Tetragonal TiCoRuCu from first principles

TiCoRuCu was derived from TiCoNiCu (P4mm; itself made from TiCu by substitution) by replacing Ni by Ru.

How was it computed?
PBE: plane-wave DFT (VASP), gave the structure
PET-OMat-S: machine-learned potential, relaxed for itself
r2SCAN: meta-GGA DFT (VASP), at the PBE geometry

Computing times, on virtual CPUs of a shared server
Method | k-points | One run
PBE (VASP) | 12×12×7 | 3.2 min on 1 CPU
r2SCAN (VASP) | 12×12×7 | 5.8 min on 2 CPUs
PET-OMat-S | n/a | under 1 s on 1 CPU
One run is the wall time to compute the 4-atom cell from scratch, at fixed geometry with those k-points, plus any analysis of its bands, orbitals and charges, which differs between methods.

The plasma energy is the unscreened one, from the bands' slopes on the Fermi surface, which was sampled on a fine grid of its own, and not on the k-mesh. It is not the plasmon's energy, which is shifted by transitions between bands. Among metals that have been measured, Drude fits to optical data mostly come within 10% of such values for simple and noble metals. They are up to about 40% lower for transition metals and their compounds, and lower still for strongly correlated ones. The mean over directions is a root mean square. Bulk TiCoRuCu was computed with parallel spins. At its relaxed geometry under PBE, the lower of two antiparallel starts ends about 15 meV per magnetic atom higher, and no other order was tried.

Where are the atoms?
The crystal is tetragonal (P4mm). Its primitive cell in POSCAR format:
TiCoRuCu
1.0
3.0646 0 0
0 3.0646 0
0 0 5.5752
Ti Co Ru Cu
1 1 1 1
Direct
0 0 0.3805
0.5 0.5 0.6366
0.5 0.5 0.1227
0 0 0.8601

What is known of its stability?
At 0 K, PET-OMat-S finds a vibration that is very soft or unstable.

What does the calculation predict?
Formation energy (eV/atom): PBE gives −0.139, PET-OMat-S gives −0.137
Spin moment per atom (μB): PBE gives 0.27, r2SCAN gives 0.31
Volume per atom (Å³): PBE gives 13.09, PET-OMat-S gives 13.00
Drude plasma energy (mean over directions), in eV: PBE gives 3.94

It has no band gap in PBE, and the states at the Fermi level are mainly Co d and Ru d.